Orthorhombic TiW2Ru from first principles

TiW2Ru was derived from TiV2Ru (Immm) by replacing V by W.

How was it computed?
The geometry is from r2SCAN (500 eV cutoff) under symmetry constraints. Values from the hybrid HSE06 follow a separate relaxation.

Computing times, on virtual CPUs of a shared AMD EPYC server
Method | k-points | One run
r2SCAN | 13×13×13 | 80 s on 1 CPU
r2SCAN+rVV10 | 13×13×13 | 45 s on 1 CPU
HSE06 | 11×11×11 | 42 s on 8 CPUs
HSE12s | 11×11×11 | 42 s on 8 CPUs
One run is the wall time to compute the 4-atom cell from scratch, at fixed geometry with those k-points, plus any analysis of its bands, orbitals and charges, which differs between methods.

The plasma energy is the unscreened one, from the bands' slopes on the Fermi surface, which was sampled on a fine grid of its own, and not on the k-mesh. It is not the plasmon's energy, which is shifted by transitions between bands. Among metals that have been measured, Drude fits to optical data mostly come within 10% of such values for simple and noble metals. They are up to about 40% lower for transition metals and their compounds, and lower still for strongly correlated ones. The mean over directions is a root mean square. Spin-orbit coupling can matter with W: in tests on metals with 5d elements, it lowered the plasma energy by 5% typically and 17% at most. The resistivity is only the part that phonons cause in a perfect, ordered crystal, by the Boltzmann equation with harmonic phonons and no thermal expansion. In tests, half of 74 compounds measured 1.1 to 2 times r2SCAN's value, or 1.2 to 2.1 times PBEsol's, in part from their defects. A quarter measured more, carbides often several times as much, and a few about a third less than was computed. Spin-orbit coupling is left out, and can matter with W: in tests with Ta, W, Re, Ir and Pt, leaving it out put the resistivity 4 to 36% low. The mean over directions is the inverse of the mean conductivity, and is near a polycrystal's value. HSE06 tends to make a metal's bands too wide and its moments too large, so a GGA is often nearer to measurement.

What does the calculation predict?
Formation energy (eV/atom): r2SCAN gives −0.203, HSE06 gives −0.240
Volume per atom (Å³): r2SCAN gives 15.25, HSE06 gives 15.12
Resistivity from phonons at 300 K (mean over directions), in μΩ cm: r2SCAN gives 11.03
Drude plasma energy (mean over directions), in eV: r2SCAN gives 5.74

It has no band gap in r2SCAN, and the states at the Fermi level are mainly W d and Ti d. It has none in HSE06 or HSE12s either.

What is known of its stability?
At 0 K, r2SCAN finds no imaginary vibration in a supercell of 500 atoms.

Where are the atoms?
The crystal is orthorhombic (Immm). Its primitive cell in extended XYZ format, in Å:
4
Lattice="-3.1152 0 0 0 4.3546 0 1.5576 -2.1773 -4.4966" pbc="T T T"
Ti 0 0 0
W 0 2.177 -2.245
W -1.558 0 -2.252
Ru -1.558 2.177 0